Relaxed structures: CSi4

Films of CSi4 with (110) faces were cut to different thicknesses. Each has the bulk's composition, and bare surfaces. The in-plane lattice was held at the bulk's, and all atoms relaxed.

CSi4 (C2/m), relaxed in PBE (GPAW):
{"group": "C2/m", "cell": {"a": 6.989, "b": 2.577, "c": 16.183, "beta": 101.54}, "sites": [["C", "4i", 0.2486, 0, 0.48], ["Si", "4i", 0.0266, 0.5, 0.7305], ["Si", "4i", 0.1076, 0, 0.946], ["Si", "4i", 0.1735, 0.5, 0.1573], ["Si", "4i", 0.2414, 0, 0.3618]]}

The (110) surface of CSi4 (C2/m), 4.8 Å film, relaxed in PBE (GPAW):
20
Lattice="3.7233 0.0563 0 -0.9259 15.8853 0 0 0 17.2711" pbc="T T F"
Si 2.588 1.065 6.803
C 3.167 7.64 6.997
Si -0.369 13.543 7.02
Si 2.712 5.884 7.118
Si 0.865 4.503 7.265
Si 0.729 2.171 7.737
Si 2.76 11.382 7.66
Si 0.872 9.935 7.836
Si 1.512 14.804 7.803
C 0.193 8.121 7.953
C 0.566 7.522 9.318
Si -0.113 5.708 9.435
Si 2.97 0.896 9.468
Si 0.03 13.472 9.534
Si 1.722 4.317 9.611
Si -0.106 11.14 10.006
Si 1.77 9.816 10.153
Si 1.127 2.101 10.251
C 1.315 8.06 10.274
Si 1.894 14.635 10.468

The (110) surface of CSi4 (C2/m), 7.1 Å film, relaxed in PBE (GPAW):
30
Lattice="3.7233 0.0563 0 -0.9259 15.8853 0 0 0 19.6507" pbc="T T F"
Si 2.82 6.201 6.107
Si 0.87 14.896 6.327
Si 0.967 4.919 7.011
C 3.156 7.591 7.147
Si 1.937 1.126 7.405
Si 0.058 2.593 7.45
Si 2.711 14.081 7.495
Si 2.245 11.763 8.043
C 0.029 8.272 8.091
Si 0.364 10.205 8.283
Si 2.249 4.137 9.173
Si 0.273 5.663 9.183
C 0.483 7.511 9.27
Si 2.189 0.644 9.822
Si 0.542 2.444 9.823
Si 1.059 13.078 9.827
Si -0.589 14.879 9.828
C 1.118 8.012 10.38
Si 1.328 9.86 10.468
Si -0.649 11.385 10.478
Si 1.237 5.318 11.368
Si 3.079 3.816 11.608
C 1.572 7.25 11.559
Si 2.613 1.498 12.156
Si 1.543 12.929 12.201
Si -0.336 14.396 12.246
C 2.168 7.988 12.504
Si 0.634 10.603 12.64
Si 0.731 0.627 13.323
Si 2.504 9.378 13.544

The (110) surface of CSi4 (C2/m), 9.5 Å film, relaxed in PBE (GPAW):
40
Lattice="3.7233 0.0563 0 -0.9259 15.8853 0 0 0 22.0303" pbc="T T F"
Si 3.154 5.7 6.41
Si 1.39 14.959 6.368
Si -0.455 13.521 6.957
Si 1.332 4.242 7.12
C -0.412 7.23 7.166
Si 3.335 2.486 7.734
Si 2.211 11.507 7.72
Si 1.518 0.747 7.959
C 0.137 8.101 8.041
Si 0.345 10.024 8.024
Si 2.458 15.011 8.848
Si 0.261 5.606 8.92
Si 0.713 13.263 9.194
C 0.568 7.456 9.277
Si 2.179 4.212 9.594
Si 0.493 2.305 10.066
Si 2.897 11.612 10.152
C 1.026 8.067 10.429
Si 1.108 9.983 10.356
Si 2.355 0.719 10.538
Si 0.088 14.683 11.492
C 1.417 7.334 11.602
Si 1.335 5.418 11.675
Si 3.269 3.846 11.878
Si 1.95 13.096 11.964
Si 0.264 11.19 12.436
Si 1.73 2.139 12.837
C 1.876 7.946 12.754
Si 2.182 9.796 13.11
Si -0.015 0.391 13.183
Si 2.098 5.377 14.007
C 2.306 7.301 13.989
Si 0.925 14.655 14.071
Si 0.232 3.894 14.311
Si 2.832 12.972 14.296
C 2.855 8.172 14.864
Si 1.111 11.159 14.911
Si 2.898 1.881 15.074
Si 3.012 9.758 15.62
Si 1.053 0.442 15.663
